Crystal record: WVO4 (Cmmm)

The starting structure is that of VO2 (P4_2/mnm), with 1/2 of the V replaced by W in one ordered arrangement.

How was it computed?
We optimised the atoms and lattice with plane-wave PBE in our DFT code, keeping the symmetry. We then ran r2SCAN (our DFT code) and PBEsol (VASP) on the result.

Computing times, on virtual CPUs of a shared Intel Xeon (Granite Rapids) server
Method | k-points | One run
PBE (our DFT code) | 7×7×12 | 1.9 min on 2 CPUs
PBEsol (VASP) | 7×7×12 | not given
r2SCAN (our DFT code) | 7×7×12 | 1.7 min on 2 CPUs
HSE06 (our DFT code) | 4×4×7 | 4.2 min on 2 CPUs
One run is the wall time to compute the 6-atom cell from scratch, at fixed geometry with those k-points, plus any analysis of its bands, orbitals and charges, which differs between methods.

The density of states is a broadened average over interpolated bands, and can be 20% or more from the value at the Fermi level itself. The spins were started parallel.

Where are the atoms?
The crystal is orthorhombic (Cmmm). Its primitive cell in extended XYZ format, in Å:
6
Lattice="3.4228 -3.317 0 3.4228 3.317 0 0 0 2.8556" pbc="T T T"
O 3.423 -1.38 0
O 3.423 1.38 0
O 5.416 0 1.428
O 1.43 0 1.428
V 3.423 0 1.428
W 0 0 0

What does the calculation predict?
Property | Method and value
Formation energy (eV/atom) | PBE gives −2.136
Spin moment per atom (μB) | PBE gives 0.36, r2SCAN gives 0.37, PBEsol gives 0.34
Volume per atom (Å³) | PBE gives 10.81
Bulk modulus (GPa) | PBE gives 216
Density of states within 0.4 eV of E_F (states/eV per atom) | PBE gives 0.48, r2SCAN gives 0.33, PBEsol gives 0.52
Shear modulus (GPa) | PBE gives 112

It has no band gap in PBE, and the states at the Fermi level are mainly V d and W d.

What is known of its stability?
At 0 K, PBE finds no imaginary vibration at the zone centre. In PBE an antiparallel order lies 32 meV per V atom lower.